Relaxed structures: ScZn2Ga

The amount of Ge in ScZn2Ga was varied, by putting it in place of one Ga atom in cells of 32 and 16 atoms. In each cell the atoms and the lattice relaxed.

ScZn2Ga (P4/mmm), relaxed in PBEsol:
{"group": "P4/mmm", "cell": {"a": 3.974, "c": 4.071}, "sites": [["Ga", "1c", 0.5, 0.5, 0], ["Sc", "1a", 0, 0, 0], ["Zn", "2e", 0, 0.5, 0.5]]}

ScZn2Ga (P4/mmm), relaxed in r2SCAN+SOC:
{"group": "P4/mmm", "cell": {"a": 4.001, "c": 4.106}, "sites": [["Ga", "1c", 0.5, 0.5, 0], ["Sc", "1a", 0, 0, 0], ["Zn", "2e", 0, 0.5, 0.5]]}

ScZn2Ga (P4/mmm), relaxed in HSE06:
{"group": "P4/mmm", "cell": {"a": 4.03, "c": 4.171}, "sites": [["Ga", "1c", 0.5, 0.5, 0], ["Sc", "1a", 0, 0, 0], ["Zn", "2e", 0, 0.5, 0.5]]}

ScZn2Ga (P4/mmm), relaxed in HSE12s:
{"group": "P4/mmm", "cell": {"a": 4.039, "c": 4.192}, "sites": [["Ga", "1c", 0.5, 0.5, 0], ["Sc", "1a", 0, 0, 0], ["Zn", "2e", 0, 0.5, 0.5]]}

Ge substituting for Ga in ScZn2Ga (P4/mmm), 12.5% Ge, relaxed in r2SCAN:
{"group": "I4/mmm", "cell": {"a": 11.289, "c": 8.245}, "sites": [["Ga", "2b", 0, 0, 0.5], ["Ga", "4c", 0, 0.5, 0], ["Ga", "8h", 0.2497, 0.2497, 0], ["Ge", "2a", 0, 0, 0], ["Sc", "8i", 0, 0.2468, 0], ["Sc", "8j", 0, 0.2502, 0.5], ["Zn", "16k", 0.1243, 0.3757, 0.25], ["Zn", "16m", 0.1269, 0.1269, 0.2535]]}

Ge substituting for Ga in ScZn2Ga (P4/mmm), 12.5% Ge, relaxed in PBEsol:
{"group": "I4/mmm", "cell": {"a": 11.211, "c": 8.174}, "sites": [["Ga", "2b", 0, 0, 0.5], ["Ga", "4c", 0, 0.5, 0], ["Ga", "8h", 0.2497, 0.2497, 0], ["Ge", "2a", 0, 0, 0], ["Sc", "8i", 0, 0.2469, 0], ["Sc", "8j", 0, 0.2501, 0.5], ["Zn", "16k", 0.1244, 0.3756, 0.25], ["Zn", "16m", 0.1267, 0.1267, 0.2532]]}

Ge substituting for Ga in ScZn2Ga (P4/mmm), 12.5% Ge, relaxed in r2SCAN+SOC:
{"group": "I4/mmm", "cell": {"a": 11.29, "c": 8.24}, "sites": [["Ga", "2b", 0, 0, 0.5], ["Ga", "4c", 0, 0.5, 0], ["Ga", "8h", 0.2496, 0.2496, 0], ["Ge", "2a", 0, 0, 0], ["Sc", "8i", 0, 0.2467, 0], ["Sc", "8j", 0, 0.2501, 0.5], ["Zn", "16k", 0.1242, 0.3758, 0.25], ["Zn", "16m", 0.1271, 0.1271, 0.2535]]}

Ge substituting for Ga in ScZn2Ga (P4/mmm), 12.5% Ge, relaxed in HSE06:
{"group": "I4/mmm", "cell": {"a": 11.363, "c": 8.375}, "sites": [["Ga", "2b", 0, 0, 0.5], ["Ga", "4c", 0, 0.5, 0], ["Ga", "8h", 0.2497, 0.2497, 0], ["Ge", "2a", 0, 0, 0], ["Sc", "8i", 0, 0.2464, 0], ["Sc", "8j", 0, 0.2503, 0.5], ["Zn", "16k", 0.1243, 0.3757, 0.25], ["Zn", "16m", 0.1268, 0.1268, 0.2536]]}

Ge substituting for Ga in ScZn2Ga (P4/mmm), 12.5% Ge, relaxed in HSE12s:
{"group": "I4/mmm", "cell": {"a": 11.39, "c": 8.414}, "sites": [["Ga", "2b", 0, 0, 0.5], ["Ga", "4c", 0, 0.5, 0], ["Ga", "8h", 0.2496, 0.2496, 0], ["Ge", "2a", 0, 0, 0], ["Sc", "8i", 0, 0.2463, 0], ["Sc", "8j", 0, 0.2503, 0.5], ["Zn", "16k", 0.1244, 0.3756, 0.25], ["Zn", "16m", 0.1267, 0.1267, 0.2537]]}

Ge substituting for Ga in ScZn2Ga (P4/mmm), 25% Ge, relaxed in r2SCAN:
{"group": "I4/mmm", "cell": {"a": 7.977, "c": 8.247}, "sites": [["Ga", "2a", 0, 0, 0], ["Ga", "4c", 0, 0.5, 0], ["Ge", "2b", 0, 0, 0.5], ["Sc", "8h", 0.2445, 0.2445, 0.5], ["Zn", "16n", 0, 0.2527, 0.2442]]}

Ge substituting for Ga in ScZn2Ga (P4/mmm), 25% Ge, relaxed in PBEsol:
{"group": "I4/mmm", "cell": {"a": 7.921, "c": 8.178}, "sites": [["Ga", "2a", 0, 0, 0], ["Ga", "4c", 0, 0.5, 0], ["Ge", "2b", 0, 0, 0.5], ["Sc", "8h", 0.2447, 0.2447, 0.5], ["Zn", "16n", 0, 0.2524, 0.2449]]}

Ge substituting for Ga in ScZn2Ga (P4/mmm), 25% Ge, relaxed in r2SCAN+SOC:
{"group": "I4/mmm", "cell": {"a": 7.972, "c": 8.256}, "sites": [["Ga", "2a", 0, 0, 0], ["Ga", "4c", 0, 0.5, 0], ["Ge", "2b", 0, 0, 0.5], ["Sc", "8h", 0.2444, 0.2444, 0.5], ["Zn", "16n", 0, 0.2527, 0.2442]]}

Ge substituting for Ga in ScZn2Ga (P4/mmm), 25% Ge, relaxed in HSE06:
{"group": "I4/mmm", "cell": {"a": 8.028, "c": 8.373}, "sites": [["Ga", "2a", 0, 0, 0], ["Ga", "4c", 0, 0.5, 0], ["Ge", "2b", 0, 0, 0.5], ["Sc", "8h", 0.2437, 0.2437, 0.5], ["Zn", "16n", 0, 0.2525, 0.2438]]}

Ge substituting for Ga in ScZn2Ga (P4/mmm), 25% Ge, relaxed in HSE12s:
{"group": "I4/mmm", "cell": {"a": 8.044, "c": 8.417}, "sites": [["Ga", "2a", 0, 0, 0], ["Ga", "4c", 0, 0.5, 0], ["Ge", "2b", 0, 0, 0.5], ["Sc", "8h", 0.2435, 0.2435, 0.5], ["Zn", "16n", 0, 0.2525, 0.2437]]}
